Relaxed structures from a DFT study of interstitial P in InSe (R3m)

They can include metastable forms and reference structures, such as a clean host or a free molecule. Learned potentials proposed many of the starting structures, and made any amorphous part.

A periodic cell (In24PSe24, charge -3), relaxed in r2SCAN+rVV10:
49
Lattice="-8.0384 2.3205 -8.4174 -2.0096 -8.1217 -8.4174 -10.048 1.1602 8.4174" pbc="T T T"
In -10.024 -5.625 -13.932
Se -10.116 -3.283 -12.838
Se -8.147 -2.45 -9.943
Se -12.157 -2.489 -9.798
Se -10.062 -5.855 -9.685
Se -5.991 -5.8 -9.683
In -10.109 -1.3 -8.529
In -14.051 -1.228 -8.477
In -12.111 -4.745 -8.419
In -8.03 -4.623 -8.448
In -16.15 -4.793 -8.332
In -7.945 2.162 -8.269
P -4.997 -1.712 -6.788
In -4.091 -4.134 -5.769
In -9.791 -1.024 -5.77
In -6.95 -0.59 -5.829
In -12.004 -4.622 -5.659
In -8.009 -4.462 -5.667
In -13.984 -1.157 -5.703
In -16.127 -4.77 -5.553
Se -5.948 -5.682 -4.575
Se -9.978 -5.824 -4.473
Se -15.991 -2.328 -4.453
Se -11.921 -2.255 -4.538
Se -13.957 1.19 -4.458
Se -10.09 1.262 -4.386
Se -13.987 -5.764 -4.342
Se -8.187 -2.434 -4.087
Se -6.077 1.356 -4.111
Se -3.625 -2.396 -3.878
Se -13.755 -1.397 -1.661
Se -5.999 -1.225 -1.353
Se -16.067 2.295 -1.379
Se -11.918 -4.847 -1.333
Se -8.022 -4.782 -1.226
Se -10.089 -1.21 -1.213
Se -1.901 -1.198 -1.234
Se -12.136 2.143 -1.144
In -15.946 -0.257 -0.625
In -13.876 -3.568 -0.079
In -8.028 -0.09 -0.071
In -3.986 -0.045 -0.1
In -10.036 -3.559 -0.023
In -12.263 -0.176 0.21
In -7.939 -0.009 2.686
In -3.96 0.088 2.663
In -10.029 -3.498 2.766
In -11.985 -0.09 2.995
Se -9.791 -1.212 4.066

A periodic cell (In24PSe24, charge -1), relaxed in r2SCAN+rVV10:
49
Lattice="-8.0384 2.3205 -8.4174 -2.0096 -8.1217 -8.4174 -10.048 1.1602 8.4174" pbc="T T T"
In -10.106 -5.77 -14.114
Se -10.058 -3.5 -12.727
Se -6.136 -5.978 -10.069
Se -10.007 -5.782 -9.744
Se -12.042 -2.308 -9.685
Se -7.954 -2.38 -9.618
In -16.107 -4.636 -8.459
In -11.982 -4.659 -8.449
In -7.818 -4.748 -8.384
In -9.984 -1.194 -8.429
P -5.253 -3.925 -7.05
In -16.169 -4.641 -5.68
In -12.045 -4.617 -5.686
In -14.088 -1.153 -5.656
In -10.034 -1.169 -5.662
In -5.927 -1.199 -5.718
In -8.049 -4.77 -5.632
In -4.218 -4.549 -4.938
Se -14.089 -5.773 -4.487
Se -7.991 -2.355 -4.489
Se -14.105 1.199 -4.477
Se -16.129 -2.3 -4.428
Se -12.064 -2.305 -4.395
Se -10.085 1.171 -4.429
Se -6.13 1.195 -4.425
Se -10.16 -5.8 -4.297
Se -6.275 -5.969 -4.019
Se -4.038 -2.038 -4.022
Se -13.998 -0.958 -1.659
Se -11.992 -4.66 -1.403
Se -16.08 2.362 -1.355
Se -8.058 -4.604 -1.272
Se -1.97 -1.183 -1.257
Se -10.062 -1.139 -1.278
Se -6.064 -1.152 -1.222
Se -12.036 2.303 -1.207
In -14.145 -3.422 -0.657
In -15.927 -0.025 -0.054
In -3.991 0.055 -0.061
In -12.023 -6.946 -0.045
In -6.035 -3.481 -0.004
In -10.08 -3.449 -0.018
In -12.139 -0.068 -0.019
In -8.076 0.073 -0.013
In -4.036 0.107 2.744
In -10.134 -3.452 2.762
In -12.173 -0.057 2.786
In -8.116 0.068 2.763
Se -10.097 -1.152 4.036

A periodic cell (In24PSe24, charge +1), relaxed in r2SCAN+rVV10:
49
Lattice="-8.0384 2.3205 -8.4174 -2.0096 -8.1217 -8.4174 -10.048 1.1602 8.4174" pbc="T T T"
In -10.039 -5.789 -14.105
Se -9.977 -3.501 -12.794
Se -5.985 -5.776 -9.767
Se -11.955 -2.305 -9.758
Se -10.021 -5.796 -9.748
Se -7.947 -2.31 -9.708
In -12.021 -4.633 -8.473
In -8.009 -4.648 -8.456
In -14.009 -1.223 -8.524
In -15.993 -4.676 -8.42
In -9.96 -1.171 -8.431
P -5.792 -2.236 -6.245
In -3.891 -4.839 -5.814
In -12.012 -4.655 -5.683
In -7.902 -4.528 -5.683
In -14.1 -1.13 -5.749
In -16.006 -4.68 -5.641
In -10.117 -1.185 -5.65
Se -3.917 -2.338 -4.86
Se -9.987 -5.829 -4.472
Se -5.934 -5.8 -4.458
Se -12.163 -2.324 -4.453
Se -14.007 -5.84 -4.377
Se -16.056 -2.305 -4.448
Se -14.026 1.149 -4.424
Se -10.035 1.163 -4.424
In -6.576 -1.008 -4.182
Se -6.032 1.495 -4.156
Se -8.616 -2.598 -3.974
Se -13.891 -1.208 -1.472
Se -11.949 -4.714 -1.411
Se -9.97 -1.16 -1.355
Se -5.959 -1.173 -1.385
Se -12.007 2.395 -1.402
Se -7.989 -4.711 -1.319
Se -1.939 -1.196 -1.334
Se -15.99 2.277 -1.258
In -13.948 -3.504 -0.163
In -15.859 -0.079 -0.169
In -11.968 0.069 -0.191
In -10.005 -3.499 -0.094
In -8.005 0.015 -0.065
In -3.908 0.037 -0.095
In -18.026 3.463 -0.058
In -11.842 0.125 2.557
In -10.036 -3.496 2.691
In -7.975 -0.008 2.716
In -4.014 -0.007 2.705
Se -10.019 -1.165 3.949

A periodic cell (In24PSe24, charge -2, atomic moments summing to 0.7 μB), relaxed in r2SCAN+rVV10:
49
Lattice="-8.0384 2.3205 -8.4174 -2.0096 -8.1217 -8.4174 -10.048 1.1602 8.4174" pbc="T T T"
In -10.12 -5.762 -14.108
Se -10.07 -3.498 -12.719
Se -6.114 -5.967 -10.123
Se -10.011 -5.777 -9.753
Se -12.034 -2.303 -9.7
Se -7.948 -2.375 -9.61
In -11.979 -4.652 -8.456
In -16.106 -4.628 -8.46
In -7.792 -4.761 -8.388
In -9.981 -1.187 -8.428
P -5.254 -3.952 -7.044
In -16.176 -4.639 -5.677
In -12.054 -4.628 -5.684
In -14.097 -1.166 -5.651
In -10.027 -1.171 -5.653
In -5.916 -1.225 -5.724
In -8.052 -4.782 -5.617
In -4.244 -4.554 -4.901
Se -14.104 -5.763 -4.479
Se -7.982 -2.355 -4.486
Se -14.1 1.202 -4.5
Se -16.126 -2.315 -4.407
Se -12.065 -2.314 -4.4
Se -10.092 1.172 -4.426
Se -6.142 1.182 -4.445
Se -10.18 -5.81 -4.282
Se -6.293 -5.97 -3.969
Se -4.032 -2.042 -4.011
Se -13.998 -0.968 -1.688
Se -11.995 -4.661 -1.419
Se -16.078 2.369 -1.352
Se -8.059 -4.596 -1.27
Se -1.966 -1.172 -1.256
Se -10.052 -1.127 -1.299
Se -6.067 -1.154 -1.223
Se -12.038 2.301 -1.199
In -14.149 -3.421 -0.672
In -15.909 -0.026 -0.065
In -3.995 0.085 -0.077
In -12.023 -6.934 -0.046
In -6.027 -3.484 -0.007
In -10.093 -3.436 -0.021
In -12.144 -0.086 -0.024
In -8.075 0.08 -0.02
In -4.023 0.143 2.744
In -10.128 -3.457 2.776
In -12.157 -0.058 2.8
In -8.127 0.067 2.764
Se -10.085 -1.158 4.061

A periodic cell (In24PSe24, atomic moments summing to 0.5 μB), relaxed in r2SCAN+rVV10:
49
Lattice="-8.0384 2.3205 -8.4174 -2.0096 -8.1217 -8.4174 -10.048 1.1602 8.4174" pbc="T T T"
In -10.119 -5.776 -14.097
Se -10.013 -3.509 -12.713
Se -6.166 -5.947 -9.998
Se -10.049 -5.793 -9.749
Se -12.048 -2.305 -9.696
Se -7.987 -2.364 -9.622
In -12.025 -4.652 -8.457
In -16.081 -4.612 -8.468
In -7.943 -4.732 -8.413
In -10.015 -1.164 -8.428
P -5.24 -3.924 -7.027
In -16.123 -4.616 -5.693
In -12.06 -4.617 -5.686
In -14.09 -1.15 -5.66
In -10.05 -1.166 -5.655
In -5.937 -1.211 -5.687
In -8.046 -4.748 -5.629
In -4.163 -4.553 -4.872
Se -14.086 -5.766 -4.452
Se -8 -2.351 -4.477
Se -14.104 1.19 -4.451
Se -6.092 1.178 -4.474
Se -16.118 -2.3 -4.41
Se -12.072 -2.309 -4.393
Se -10.074 1.156 -4.392
Se -10.132 -5.798 -4.344
Se -6.242 -5.968 -4.075
Se -4.011 -2.052 -4.043
Se -13.994 -0.959 -1.636
Se -11.993 -4.668 -1.387
Se -8.059 -4.602 -1.302
Se -1.987 -1.166 -1.28
Se -10.063 -1.144 -1.299
Se -16.086 2.343 -1.29
Se -12.049 2.306 -1.253
Se -6.066 -1.151 -1.249
In -14.135 -3.412 -0.697
In -15.949 -0.042 -0.072
In -4.01 0.023 -0.053
In -12.059 -6.949 -0.026
In -6.044 -3.477 -0.016
In -10.063 -3.446 -0.024
In -12.103 -0.039 -0.026
In -8.079 0.048 -0.022
In -10.103 -3.447 2.759
In -12.13 -0.025 2.785
In -8.104 0.041 2.756
In -4.027 0.045 2.753
Se -10.088 -1.151 4.045

A periodic cell (In24PSe24, charge +1), relaxed in r2SCAN+rVV10:
49
Lattice="-8.0384 2.3205 -8.4174 -2.0096 -8.1217 -8.4174 -10.048 1.1602 8.4174" pbc="T T T"
In -10.121 -5.547 -13.628
Se -10.086 -3.181 -12.529
Se -10.051 -5.778 -9.763
Se -12.151 -2.39 -9.786
Se -5.994 -5.78 -9.741
Se -8.026 -2.342 -9.726
In -12.12 -4.699 -8.493
In -8.042 -4.668 -8.462
In -16.205 -4.646 -8.505
In -10.14 -1.303 -8.499
In -4.199 -4.637 -8.192
P -19.137 -3.797 -7.449
In -16.082 -4.637 -5.723
In -12.087 -4.632 -5.712
In -8.076 -4.62 -5.674
In -14.081 -1.2 -5.723
In -10.092 -1.163 -5.718
In -6.089 -1.05 -5.75
In -4.136 -4.555 -5.43
Se -8.051 -2.265 -4.466
Se -14.053 1.141 -4.518
Se -14.071 -5.775 -4.398
Se -10.087 -5.769 -4.41
Se -16.083 -2.332 -4.419
Se -12.068 -2.325 -4.412
Se -4.108 -2.155 -4.389
Se -10.13 1.172 -4.432
Se -6.023 1.206 -4.374
Se -6.147 -5.822 -4.31
Se -15.754 2.017 -1.733
Se -2.224 -1.344 -1.509
Se -10.046 -1.075 -1.39
Se -8.125 -4.615 -1.327
Se -13.983 -1.337 -1.281
Se -6.056 -1.159 -1.32
Se -12.109 2.286 -1.34
In -17.992 2.798 -0.786
Se -12.046 -4.746 -0.69
In -6.068 -3.509 -0.079
In -15.98 -0.084 -0.113
In -8.047 0.041 -0.063
In -4.047 0.023 -0.082
In -12.053 0 -0.037
In -9.904 -3.245 0.051
In -12.066 0.028 2.749
In -8.056 0.038 2.722
In -4.049 0.066 2.688
In -10.075 -3.441 2.832
Se -10.041 -1.077 4.051

A periodic cell (In24PSe24, atomic moments summing to 0.5 μB), relaxed in r2SCAN+rVV10:
49
Lattice="-8.0384 2.3205 -8.4174 -2.0096 -8.1217 -8.4174 -10.048 1.1602 8.4174" pbc="T T T"
In -10.124 -5.785 -14.047
Se -10.034 -3.462 -12.784
Se -8.004 -2.397 -9.754
Se -10.04 -5.792 -9.702
Se -6.041 -5.812 -9.725
Se -12.074 -2.267 -9.658
In -16.124 -4.623 -8.488
In -12.061 -4.622 -8.46
In -9.981 -1.097 -8.516
In -8.043 -4.672 -8.417
In -4.026 -4.679 -8.428
P -12.068 0.927 -6.854
In -16.064 -4.575 -5.715
In -12.074 -4.604 -5.689
In -8.065 -4.643 -5.65
In -6.058 -1.17 -5.681
In -14.048 -0.972 -5.748
In -10.095 -0.96 -5.722
In -3.994 -4.64 -5.647
In -12.055 2.25 -4.735
Se -8.099 -2.308 -4.467
Se -12.071 -2.244 -4.511
Se -6.012 1.191 -4.483
Se -14.081 -5.762 -4.427
Se -10.086 -5.801 -4.414
Se -16.046 -2.292 -4.426
Se -4.021 -2.301 -4.41
Se -6.021 -5.651 -4.26
Se -14.341 1.088 -4.057
Se -9.79 1.08 -4.02
Se -6.242 -1.231 -1.618
Se -1.848 -1.217 -1.597
Se -8.145 -4.68 -1.416
Se -12.104 -4.661 -1.324
Se -14.078 -1.217 -1.313
Se -10.076 -1.184 -1.259
Se -16.142 2.307 -1.255
Se -12.072 2.325 -1.314
In -4.057 -0.196 -0.618
In -6.173 -3.451 -0.125
In -8.01 -0.022 -0.067
In -10.089 -3.534 -0.045
In -16.083 -0.044 -0.042
In -12.099 -0.017 -0.047
In -0.097 -0.007 -0.022
In -10.03 -3.515 2.731
In -12.086 0.042 2.723
In -7.992 0 2.735
Se -10.061 -1.153 3.916

A periodic cell (In24PSe24, atomic moments summing to 0.5 μB), relaxed in r2SCAN+rVV10:
49
Lattice="-8.0384 2.3205 -8.4174 -2.0096 -8.1217 -8.4174 -10.048 1.1602 8.4174" pbc="T T T"
In -10.052 -5.778 -14.113
Se -10.034 -3.457 -12.841
Se -10.165 -5.931 -10.013
Se -7.962 -2.124 -10.03
Se -5.971 -5.804 -9.795
Se -11.984 -2.342 -9.657
In -8.123 -4.561 -9.067
In -12.019 -4.74 -8.504
In -16.047 -4.65 -8.482
In -9.919 -1.148 -8.512
In -6.062 -1.19 -8.437
P -9.17 -3.954 -6.909
In -11.937 -4.714 -5.715
In -16.023 -4.614 -5.712
In -4.02 -4.592 -5.657
In -9.9 -1.257 -5.718
In -14.023 -1.17 -5.681
In -6.056 -1.173 -5.626
In -8.084 -4.58 -4.762
Se -11.976 -2.355 -4.502
Se -10.052 1.145 -4.487
Se -5.989 1.211 -4.462
Se -14.059 -5.762 -4.408
Se -16.045 -2.307 -4.422
Se -4.006 -2.292 -4.375
Se -14.054 1.151 -4.416
Se -5.889 -5.855 -4.258
Se -10.233 -5.971 -4.076
Se -7.979 -2.034 -4.032
Se -12.084 2.298 -1.373
Se -12.07 -4.588 -1.309
Se -8.011 -4.621 -1.306
Se -14.081 -1.144 -1.306
Se -10.064 -1.142 -1.275
Se -5.985 -1.147 -1.282
Se -2.014 -1.098 -1.313
Se -16.07 2.307 -1.269
In -12.052 -6.92 -0.055
In -8.018 0.04 -0.063
In -10.048 -3.465 -0.041
In -5.975 -3.475 -0.035
In -14.077 -3.439 -0.023
In -12.085 0.027 -0.032
In -4.008 0.039 -0.02
In -10.024 -3.472 2.732
In -4.025 0.015 2.745
In -12.073 0.056 2.745
In -8.009 0.051 2.744
Se -10.043 -1.138 3.951

A periodic cell (In24PSe24, charge -1), relaxed in r2SCAN+rVV10:
49
Lattice="-8.0384 2.3205 -8.4174 -2.0096 -8.1217 -8.4174 -10.048 1.1602 8.4174" pbc="T T T"
In -10.075 -5.811 -14.087
Se -9.984 -3.44 -12.91
Se -10.23 -5.918 -10.035
Se -5.872 -5.893 -10.004
Se -8.02 -2.398 -9.691
Se -11.997 -2.35 -9.641
In -8.078 -4.901 -8.936
In -16.081 -4.682 -8.439
In -11.962 -4.724 -8.441
In -4.159 -4.699 -8.388
In -9.993 -1.197 -8.395
In -6.032 -1.239 -8.38
In -8.032 2.243 -8.45
P -7.98 -5.928 -6.717
In -16.068 -4.588 -5.677
In -14.056 -1.076 -5.703
In -11.946 -4.655 -5.64
In -4.111 -4.653 -5.582
In -5.992 -1.173 -5.601
In -10.037 -1.112 -5.626
In -8.03 -4.703 -4.579
Se -14.054 -5.798 -4.494
Se -10.113 1.217 -4.459
Se -14.038 1.277 -4.541
Se -16.048 -2.264 -4.431
Se -12.077 -2.299 -4.44
Se -3.968 -2.305 -4.353
Se -6.004 1.194 -4.414
Se -8.026 -2.125 -4.193
Se -10.349 -5.86 -3.927
Se -5.717 -5.894 -3.916
Se -10.177 -1.251 -1.453
Se -1.903 -1.287 -1.395
Se -8.029 -4.658 -1.291
Se -14.106 -1.216 -1.267
Se -6.003 -1.139 -1.291
Se -16.049 2.227 -1.271
Se -12.14 -4.67 -1.209
Se -12.049 2.26 -1.209
In -10.091 -3.483 -0.058
In -5.993 -3.458 -0.051
In -8.187 -0.059 -0.147
In -3.877 -0.013 -0.122
In -12.069 -0.102 -0.008
In -4.084 0.318 2.624
In -7.85 0.397 2.585
In -9.989 -3.374 2.709
In -11.974 -0.053 2.762
Se -9.896 -1.086 3.944

A periodic cell (In24PSe24, charge -1), relaxed in r2SCAN+rVV10:
49
Lattice="-8.0384 2.3205 -8.4174 -2.0096 -8.1217 -8.4174 -10.048 1.1602 8.4174" pbc="T T T"
In -10.262 -5.877 -14.099
Se -10.103 -3.459 -12.806
Se -7.87 -2.476 -10.037
Se -12.071 -2.366 -9.784
Se -9.989 -5.801 -9.672
Se -6.016 -5.855 -9.613
In -9.881 -1.176 -8.964
In -12.053 -4.667 -8.467
In -16.142 -4.706 -8.418
In -7.999 -4.564 -8.423
P -9.092 -0.412 -6.786
In -6.57 -1.153 -5.863
In -16.168 -4.709 -5.666
In -12.092 -4.672 -5.684
In -4.029 -4.578 -5.685
In -14.082 -1.174 -5.697
In -8.075 -4.562 -5.633
In -11.959 2.207 -5.616
In -10.029 -1.154 -4.649
Se -6.052 -5.832 -4.51
Se -16.101 -2.354 -4.458
Se -4.196 -2.264 -4.497
Se -6.167 1.112 -4.492
Se -14.113 -5.819 -4.427
Se -10.071 -5.818 -4.415
Se -14.081 1.13 -4.414
Se -12.251 -2.438 -4.258
Se -7.857 -2.533 -3.966
Se -10.103 1.435 -3.905
Se -2.01 -1.045 -1.591
Se -12.018 -4.634 -1.382
Se -13.975 -1.207 -1.419
Se -5.966 -1.158 -1.264
Se -16.14 2.283 -1.281
Se -12.099 2.317 -1.274
Se -8.028 -4.7 -1.25
Se -10.02 -1.171 -1.247
In -13.996 -3.487 -0.055
In -5.998 -3.496 -0.051
In -16.029 -0.128 -0.141
In -10.06 -3.542 -0.024
In -3.881 -0.108 0.008
In -12.087 -0.014 -0.019
In -7.979 -0.004 -0.015
In -0.096 -0.002 -0.047
In -10.118 -3.523 2.751
In -12.183 -0.041 2.76
In -8.055 -0.02 2.752
Se -10.089 -1.169 3.968

A periodic cell (In24PSe24, atomic moments summing to 0.5 μB), relaxed in r2SCAN+rVV10:
49
Lattice="-8.0384 2.3205 -8.4174 -2.0096 -8.1217 -8.4174 -10.048 1.1602 8.4174" pbc="T T T"
In -10.049 -5.815 -14.089
Se -10.003 -3.458 -12.886
Se -10.218 -5.884 -10.004
Se -5.844 -5.863 -9.996
Se -12.013 -2.318 -9.678
Se -8.018 -2.347 -9.705
In -8.039 -4.845 -8.989
In -16.081 -4.671 -8.453
In -11.991 -4.672 -8.463
In -4.083 -4.661 -8.427
In -10.013 -1.201 -8.39
In -6.005 -1.21 -8.409
P -8.023 -6.014 -6.794
In -16.075 -4.6 -5.682
In -11.981 -4.64 -5.661
In -14.052 -1.128 -5.671
In -4.065 -4.629 -5.617
In -10.046 -1.16 -5.624
In -5.982 -1.162 -5.628
In -8.007 -4.709 -4.66
Se -14.055 -5.798 -4.485
Se -14.053 1.227 -4.486
Se -10.089 1.182 -4.46
Se -16.062 -2.284 -4.414
Se -12.066 -2.321 -4.391
Se -3.983 -2.305 -4.352
Se -6.001 1.181 -4.398
Se -8.005 -2.157 -4.227
Se -10.307 -5.881 -4.028
Se -5.729 -5.887 -3.994
Se -10.118 -1.197 -1.397
Se -8.019 -4.644 -1.299
Se -14.083 -1.191 -1.307
Se -1.945 -1.247 -1.317
Se -16.054 2.253 -1.299
Se -12.087 -4.657 -1.244
Se -6.013 -1.112 -1.22
Se -12.046 2.289 -1.243
In -10.061 -3.463 -0.059
In -8.146 0.022 -0.091
In -3.918 0.055 -0.085
In -5.996 -3.468 -0.026
In -12.068 -0.063 -0.029
In -18.058 3.433 -0.033
In -10.01 -3.423 2.716
In -12.02 -0.037 2.747
In -8.004 0.168 2.706
In -4.061 0.213 2.706
Se -10.003 -1.145 4.012

A periodic cell (In64PSe64, charge -1), relaxed in r2SCAN+rVV10:
129
Lattice="-16.0767 0 0 -8.0384 -13.9229 0 -8.0384 -4.641 16.8348" pbc="T T T"
In -8.042 -6.991 0.003
In -18.058 -3.459 0.015
In -14.104 -3.459 0.017
In -10.085 -3.453 0.01
In -6.003 -3.456 0.01
In -20.116 -13.928 2.746
In -16.08 -13.915 2.743
In -12.05 -13.929 2.742
In -18.101 -10.431 2.721
In -14.059 -10.434 2.717
In -10.035 -10.444 2.746
In -12.056 -6.95 2.741
In -20.098 -6.95 2.745
In -16.077 -6.946 2.722
In -24.12 -13.904 2.754
In -22.131 -10.445 2.751
In -8.042 -6.954 2.781
In -18.067 -3.474 2.789
In -14.095 -3.473 2.791
In -10.055 -3.462 2.788
In -6.029 -3.465 2.787
Se -20.111 -11.602 3.987
Se -16.08 -11.583 3.985
Se -12.052 -11.604 3.986
Se -18.082 -8.114 3.997
Se -14.074 -8.117 3.993
Se -10.061 -8.125 4.025
Se -6.022 -8.123 4.025
Se -12.067 -4.64 4.034
Se -8.043 -4.632 4.043
Se -4.017 -4.639 4.035
Se -14.085 -1.147 4.037
Se -10.054 -1.132 4.03
Se -6.032 -1.136 4.029
Se -2.005 -1.147 4.033
Se -8.046 -11.597 4.051
Se -16.082 -4.663 4.061
Se -18.271 -10.536 6.822
Se -13.909 -10.539 6.836
Se -20.21 -14.007 6.993
Se -11.972 -13.999 6.999
Se -24.129 -13.949 7.103
Se -16.085 -13.89 7.106
Se -16.088 -7.009 7.12
Se -8.051 -6.96 7.098
Se -18.083 -3.548 7.143
Se -14.094 -3.55 7.145
Se -10.067 -3.49 7.1
Se -6.03 -3.484 7.101
Se -22.103 -10.447 7.158
Se -10.079 -10.447 7.167
Se -20.104 -7.002 7.164
Se -12.074 -7.005 7.174
In -16.098 -9.515 7.894
In -16.088 -16.217 8.346
In -18.232 -12.795 8.277
In -13.955 -12.79 8.297
In -22.118 -12.802 8.383
In -10.061 -12.802 8.386
In -20.021 -9.355 8.409
In -12.161 -9.357 8.424
In -8.05 -9.277 8.382
In -18.088 -5.862 8.424
In -14.09 -5.862 8.431
In -10.053 -5.801 8.385
In -6.048 -5.8 8.378
In -16.089 -2.336 8.391
In -12.083 -2.332 8.377
In -4.013 -2.325 8.376
P -16.046 -10.552 10.096
In -17.932 -12.371 11.006
In -14.162 -12.429 11.048
In -16.084 -16.147 11.123
In -24.118 -9.241 11.148
In -24.119 -16.215 11.173
In -28.156 -16.142 11.159
In -20.076 -16.13 11.159
In -26.159 -12.772 11.173
In -22.059 -12.775 11.168
In -20.016 -9.297 11.222
In -12.151 -9.304 11.236
In -18.098 -5.789 11.203
In -14.063 -5.783 11.208
In -22.133 -5.747 11.157
In -10.035 -5.749 11.164
In -16.078 -9.309 12.204
Se -16.079 -13.793 12.294
Se -24.111 -13.897 12.427
Se -12.122 -13.85 12.402
Se -20.005 -13.831 12.377
Se -22.124 -10.422 12.389
Se -10.034 -10.421 12.397
Se -20.133 -6.931 12.427
Se -12.034 -6.934 12.435
Se -8.043 -6.927 12.441
Se -18.116 -3.441 12.416
Se -14.043 -3.432 12.416
Se -10.039 -3.42 12.408
Se -6.049 -3.42 12.405
Se -16.081 -6.747 12.643
Se -18.37 -10.49 12.897
Se -13.791 -10.504 12.912
Se -28.151 -16.242 15.528
Se -24.12 -16.242 15.514
Se -20.088 -16.242 15.522
Se -16.081 -16.237 15.507
Se -18.079 -12.773 15.548
Se -26.133 -12.747 15.51
Se -22.1 -12.746 15.507
Se -24.118 -9.258 15.532
Se -22.123 -5.8 15.541
Se -18.104 -5.795 15.547
Se -14.062 -5.797 15.546
Se -10.041 -5.8 15.54
Se -14.078 -12.775 15.556
Se -16.083 -9.268 15.614
Se -20.136 -9.244 15.587
Se -12.027 -9.245 15.588
In -16.081 -18.54 16.803
In -26.133 -15.072 16.773
In -22.104 -15.072 16.769
In -18.078 -15.094 16.804
In -14.085 -15.096 16.809
In -24.116 -11.591 16.774
In -20.095 -11.598 16.794
In -12.058 -11.598 16.798
In -20.118 -4.634 16.805
In -16.081 -4.632 16.796
In -12.048 -4.634 16.801

A periodic cell (In64PSe64, charge +1), relaxed in r2SCAN+rVV10:
129
Lattice="-16.0767 0 0 -8.0384 -13.9229 0 -8.0384 -4.641 16.8348" pbc="T T T"
In -20.159 -13.887 0.017
In -18.128 -10.427 0.002
In -12.074 -13.927 2.744
In -24.115 -13.928 2.751
In -20.125 -13.907 2.793
In -16.061 -13.919 2.774
In -22.098 -10.447 2.766
In -18.105 -10.431 2.784
In -14.072 -10.43 2.754
In -10.034 -10.45 2.765
In -20.09 -6.96 2.752
In -16.076 -6.954 2.754
In -12.058 -6.959 2.75
In -8.028 -6.983 2.773
In -18.081 -3.484 2.755
In -14.067 -3.479 2.752
In -10.055 -3.483 2.754
In -6.027 -3.468 2.756
Se -16.078 -11.597 4.024
Se -12.064 -11.61 4.01
Se -8.029 -11.617 4.033
Se -18.082 -8.103 4.039
Se -14.069 -8.115 4.029
Se -10.052 -8.129 4.025
Se -6.01 -8.126 4.037
Se -16.074 -4.637 4.031
Se -12.06 -4.642 4.029
Se -8.033 -4.642 4.01
Se -4.024 -4.635 4.018
Se -14.088 -1.173 4.048
Se -10.046 -1.152 4.009
Se -6.023 -1.162 4.035
Se -2.025 -1.156 4.01
Se -20.102 -11.596 4.068
Se -11.929 -7.019 6.988
Se -7.955 -6.993 7.024
Se -24.094 -13.964 7.123
Se -20.099 -13.925 7.128
Se -16.066 -13.901 7.093
Se -12.058 -13.917 7.111
Se -10.003 -10.486 7.055
Se -22.089 -10.448 7.107
Se -18.075 -10.427 7.12
Se -14.089 -10.424 7.121
Se -20.048 -6.952 7.14
Se -6.018 -3.459 7.097
Se -10.033 -3.413 7.05
Se -16.027 -6.939 7.193
Se -18.074 -3.496 7.153
Se -14.04 -3.493 7.179
In -9.95 -5.771 8.209
In -12.011 -9.318 8.309
In -13.878 -5.851 8.278
In -6.012 -5.787 8.349
In -20.058 -16.23 8.403
In -16.061 -16.212 8.366
In -12.056 -16.231 8.388
In -26.108 -12.777 8.369
In -22.107 -12.757 8.394
In -18.076 -12.753 8.377
In -14.066 -12.749 8.383
In -20.091 -9.284 8.398
In -16.088 -9.281 8.443
In -8.03 -9.287 8.354
In -18.056 -5.801 8.444
In -16.077 -2.336 8.424
P -13.894 -6.852 10.608
In -9.892 -5.679 10.968
In -11.969 -9.5 11.082
In -24.112 -9.289 11.145
In -22.183 -5.788 11.129
In -20.08 -16.264 11.188
In -28.168 -16.225 11.173
In -24.178 -16.199 11.201
In -16.078 -16.2 11.157
In -26.133 -12.765 11.156
In -22.111 -12.766 11.177
In -14.086 -12.75 11.173
In -18.092 -12.743 11.159
In -20.089 -9.297 11.182
In -16.003 -9.17 11.221
In -18.228 -5.808 11.228
Se -12.016 -6.966 11.993
Se -20.091 -13.93 12.433
Se -16.089 -13.904 12.449
Se -12.07 -13.908 12.441
Se -18.084 -10.457 12.437
Se -22.115 -10.444 12.434
Se -20.253 -6.967 12.444
Se -8.112 -6.957 12.41
Se -10.032 -3.499 12.436
Se -6.06 -3.48 12.428
Se -24.146 -13.887 12.454
Se -26.06 -10.481 12.484
Se -14.021 -10.422 12.454
Se -18.127 -3.469 12.473
Se -22.151 -17.037 12.714
In -14.665 -5.617 12.671
Se -16.701 -7.196 12.903
Se -28.149 -16.238 15.535
Se -20.087 -16.224 15.54
Se -16.083 -16.242 15.533
Se -26.131 -12.766 15.538
Se -22.108 -12.756 15.529
Se -18.089 -12.77 15.531
Se -14.071 -12.77 15.537
Se -24.118 -9.276 15.53
Se -20.099 -9.28 15.517
Se -12.048 -9.278 15.505
Se -22.116 -5.797 15.531
Se -14.096 -5.813 15.514
Se -10.057 -5.816 15.503
Se -24.149 -16.219 15.563
Se -16.09 -9.328 15.562
Se -18.148 -5.774 15.607
In -24.173 -18.526 16.826
In -20.054 -18.538 16.782
In -22.111 -15.066 16.808
In -18.073 -15.074 16.82
In -14.074 -15.086 16.814
In -24.12 -11.598 16.803
In -20.094 -11.597 16.798
In -16.082 -11.649 16.831
In -12.061 -11.603 16.798
In -14.068 -8.196 16.798
In -22.103 -8.12 16.8
In -18.104 -8.137 16.811
In -10.047 -8.125 16.806
In -8.045 -4.642 16.795
